Orthorhombic Zr2S3Se from first principles

This crystal was built from Ge2S3Se (Cm) by replacing Ge by Zr.

How was it computed?
The geometry is from rVV10 (our DFT code, 420 eV cutoff) under symmetry constraints. Values from the hybrid HSE06+D3(BJ) (our DFT code) and r2SCAN+D3(BJ) (our DFT code) follow a separate relaxation.

Computing times, on virtual CPUs of a shared AMD EPYC server
Method | k-points | One run
rVV10 (our DFT code) | 8×8×8 | 48 s on 1 CPU
OFR2 (VASP) | 8×8×8 | not given
r2SCAN+D3(BJ) (our DFT code) | 8×8×8 | 30 s on 1 CPU
HSE06+D3(BJ) (our DFT code) | 7×7×7 | 74 s on 4 CPUs
One run is the wall time to compute the 6-atom cell from scratch, at fixed geometry with those k-points, plus any analysis of its bands, orbitals and charges, which differs between methods.

A machine-learned potential finds that this structure, once disturbed, distorts and gains at least 20 meV per atom. The formation energy's elemental references include the S8 molecule. HSE06+D3(BJ) (our DFT code): In tests on layered crystals, this functional made a layer's own lattice about 1% too small, and put the layers about 3% too close. HSE06+D3(BJ) tends to make a metal's bands too wide and its moments too large, so a GGA is often nearer to measurement. The density of states is a broadened average over interpolated bands, and can be 20% or more from the value at the Fermi level itself. The geometry comes from the rVV10 functional, which tends to make lattice constants too large, by up to about 3%. The k-mesh alone can make changes of about 3% in the density of states, so its trend here is hardly resolved.

What does the calculation predict?
Method | Formation energy (eV/atom) | Volume per atom (Å³) | Bulk modulus (GPa) | Density of states at E_F (states/eV per atom)
rVV10 | −1.270 | 19.54 | 93 | 0.45
HSE06+D3(BJ) | −1.515 | 17.89 | n/a | 0.14
r2SCAN+D3(BJ) | −1.454 | 18.70 | 102 | 0.35

It has no band gap in rVV10, and the states at the Fermi level are mainly Zr d and S p. It has none in HSE06+D3(BJ) either. The tight-binding model GFN1-xTB disagrees on the density of states at E_F, giving 1.49 states/eV per atom.

What is known of its stability?
At 0 K, rVV10 finds no imaginary vibration at the zone centre, though HSE06+D3(BJ) finds almost no stiffness against one strain.

Where are the atoms?
The crystal is orthorhombic (Fmm2). Its primitive cell in POSCAR format:
Zr2S3Se
1.0
3.8906 -3.1265 -0.9483
3.8906 3.1265 -0.9483
-2.7817 0 5.4978
S Zr Se
3 2 1
Direct
0.1666 0.1666 0.8331
0.6519 0.6519 0.4976
0.8311 0.8311 0.1622
0.747 0.247 0.9976
0.247 0.747 0.9976
0.3525 0.3525 0.4976